Crystal record: Hf4MgN2Te (P-6m2)

Hf4MgN2Te was derived from Hf4ZnN2S (P-6m2) by replacing Zn by Mg, then replacing S by Te.

We optimised the atoms and lattice with plane-wave r2SCAN in VASP, keeping the symmetry. For comparison we relaxed it with the machine-learned potential SevenNet-0 and MS0 (VASP).

Computing times, on virtual CPUs of a shared Intel Xeon server
Method | k-points | One run
r2SCAN (VASP) | 14×14×3 | not given
r2SCAN (GPAW) | 14×14×3 | 3.8 min on 8 CPUs
LAK (VASP) | 14×14×3 | not given
MS0 (VASP) | 14×14×3 | not given
SevenNet-0 | n/a | under 1 s on 1 CPU
One run is the wall time to compute the 8-atom cell from scratch, at fixed geometry with those k-points, plus any analysis of its bands, orbitals and charges, which differs between methods.

MS0 is the first meta-GGA “made simple”. The density of states is a broadened average over interpolated bands, and can be 20% or more from the value at the Fermi level itself.

The crystal is hexagonal, P-6m2 (No. 187), with a = 3.351 Å, c = 14.061 Å. Its sites are N 2h (1/3, 2/3, 0.2618); Te 1b (0, 0, 1/2); Mg 1e (2/3, 1/3, 0); Hf 2i (2/3, 1/3, 0.3462), 2g (0, 0, 0.1807).

Property | Method and value
Formation energy (eV/atom) | r2SCAN gives −1.026, SevenNet-0 gives −1.040, MS0 gives −0.935
Volume per atom (Å³) | r2SCAN gives 17.09, SevenNet-0 gives 17.21, MS0 gives 16.85
Bulk modulus (GPa) | SevenNet-0 gives 125
Density of states at E_F (states/eV per atom) | r2SCAN gives 0.43, MS0 gives 0.46

It has no band gap in r2SCAN, and the states at the Fermi level are mainly Hf d.

At 0 K, SevenNet-0 finds no imaginary vibration in a supercell of 32 atoms.